Fe3Pt4Ni (I4/mmm)

Fe3Pt4Ni was built from Fe3Pd4Ni (I4/mmm) by replacing Pd by Pt.

Method
We optimised the atoms and lattice with plane-wave PBEsol in VASP, keeping the symmetry. We then ran the hybrid HSE06 (our DFT code) on the result.

Computing times, on virtual CPUs of a shared AMD EPYC server
Method | k-points | One run
PBEsol (VASP) | 11×11×11 | not given
r2SCAN (our DFT code) | 11×11×11 | 77 s on 2 CPUs
HSE06 (our DFT code) | 10×10×10 | 1.7 min on 16 CPUs
HSE12 (our DFT code) | 10×10×10 | 3.2 min on 16 CPUs
PBEsol+DMFT (w2dynamics) | 10×10×10 | not given
One run is the wall time to compute the 8-atom cell from scratch, at fixed geometry with those k-points, plus any analysis of its bands, orbitals and charges, which differs between methods. DMFT's k-points and times are for primitive cells, which can have fewer atoms, and one run covers its bands and all the iterations of its loop.

The anisotropy is the energy with the spins across an axis, as a mean over such directions, less that with them along it. Here that axis is the crystal's main axis of symmetry. It is the spin-orbit part alone, with no dipolar or shape energy, for a perfectly ordered crystal at 0 K, from the magnetic force theorem on a finer k-mesh than the one listed (in the first method, 17×17×17). In tests on 17 metals, PBEsol gave the measured sign for 16, but came within a factor of two for only 10. HSE06 tends to make a metal's bands too wide and its moments too large, so a GGA is often nearer to measurement. Bulk Fe3Pt4Ni (Fe3Pt4Ni) was computed with parallel spins. At its relaxed geometry under PBEsol, the lower of two antiparallel starts ends within 15 meV per magnetic atom, so the true order is left open.

Properties
Property | PBEsol | HSE06
Formation energy (eV/atom) | −0.198 | n/a
Spin moment per atom (μB) | 1.36 | 1.60
Volume per atom (Å³) | 13.28 | n/a
Magnetocrystalline anisotropy (positive for an easy axis), in meV/atom | 0.989 | n/a

It has no band gap in PBEsol, and the states at the Fermi level are mainly Fe d and Pt d. It has none in HSE06 or HSE12 either. r2SCAN in our DFT code disagrees on the magnetocrystalline anisotropy (positive for an easy axis), giving 0.391 meV/atom. Dynamical mean-field theory (PBEsol+DMFT in w2dynamics; U = 6.6 eV and J = 0.82 eV on Fe d; U = 8.5 eV and J = 0.93 eV on Ni d) describes the paramagnet at 600 K. Such results depend on U and J. The paramagnet is a bad metal, in which d electrons of Fe scatter too strongly to form quasiparticles, so it has no mass enhancement. It has unscreened d moments of up to 2.7 μB.

Stability
At 0 K, the machine-learned potential MACE-MPA-0 finds no imaginary vibration in a supercell of 32 atoms.

Structure
The crystal is tetragonal (I4/mmm). Its primitive cell in POSCAR format:
Fe3Pt4Ni
1.0
0 -3.8036 0
-3.8036 0 0
1.9018 -1.9018 -7.3448
Fe Ni Pt
3 1 4
Direct
0 0 0
0.2512 0.7488 0.4977
0.7488 0.2512 0.5023
0.5 0.5 0
0.6243 0.8757 0.7514
0.3757 0.1243 0.2486
0.1243 0.3757 0.7514
0.8757 0.6243 0.2486